Relaxed structures: HfSn3S8

One point defect at a time was put into HfSn3S8: S vacancy (site 2 of 8); Sn vacancy (site 2 of 3). The perfect cell has 24 atoms. Its lattice was held, and the atoms relaxed.

A neutral S vacancy (site 2 of 8) in HfSn3S8 (P1), 24-atom cell, relaxed in PBE+D3(BJ) (VASP):
23
Lattice="7.2896 0 0 -3.6448 -6.3543 -0.0323 -1.8224 3.1183 -11.6458" pbc="T T T"
Sn -3.703 -2.142 -10.271
Sn -1.879 1.03 -10.284
Sn -0.05 -2.148 -10.235
Sn 1.777 1.023 -10.247
S -1.884 -1.075 -8.793
S 1.783 -1.094 -8.761
S -0.059 2.078 -8.787
S 3.602 2.068 -8.767
S -1.678 -3.196 -6.122
S 0.034 -0.145 -5.904
S 1.713 -3.349 -5.552
S 3.683 0.056 -5.625
Sn -3.421 -4.251 -4.828
Hf -1.81 -1.341 -4.645
Hf 1.94 -1.093 -4.311
Sn 0.403 -4.464 -3.293
S -2.148 -5.282 -2.96
S 3.755 -2.092 -2.967
S -0.085 -1.916 -2.888
S -0.051 -6.309 -0.115
S 3.57 -6.302 -0.107
S 1.782 -3.163 -0.102
S 5.407 -3.145 -0.104

A neutral Sn vacancy (site 2 of 3) in HfSn3S8 (P1), 24-atom cell, spin-polarized, relaxed in PBE+D3(BJ) (VASP):
23
Lattice="7.2896 0 0 -3.6448 -6.3543 -0.0323 -1.8224 3.1183 -11.6458" pbc="T T T"
Sn 0.003 -2.067 -10.687
S -3.642 -1.53 -10.344
Sn -1.643 1.437 -10.051
Sn 1.65 1.437 -10.053
S -2.08 -0.866 -9.098
S 2.087 -0.866 -9.098
S 0.003 -3.882 -8.841
S 0.004 2.072 -8.401
S -1.819 -3.217 -5.886
S 1.815 -3.215 -5.879
S 0 -0.154 -5.849
S 3.638 -0.104 -5.842
Sn -3.645 -4.308 -4.452
Sn -0.004 -4.296 -4.42
Hf -1.829 -1.122 -4.38
Hf 1.821 -1.125 -4.361
S 1.829 -5.356 -2.959
S -1.834 -5.35 -2.955
S -0.011 -2.154 -2.927
S 3.649 -2.163 -2.943
S -0.018 -0.046 -0.211
S 3.668 -0.044 -0.213
S 1.826 -2.924 -0.083
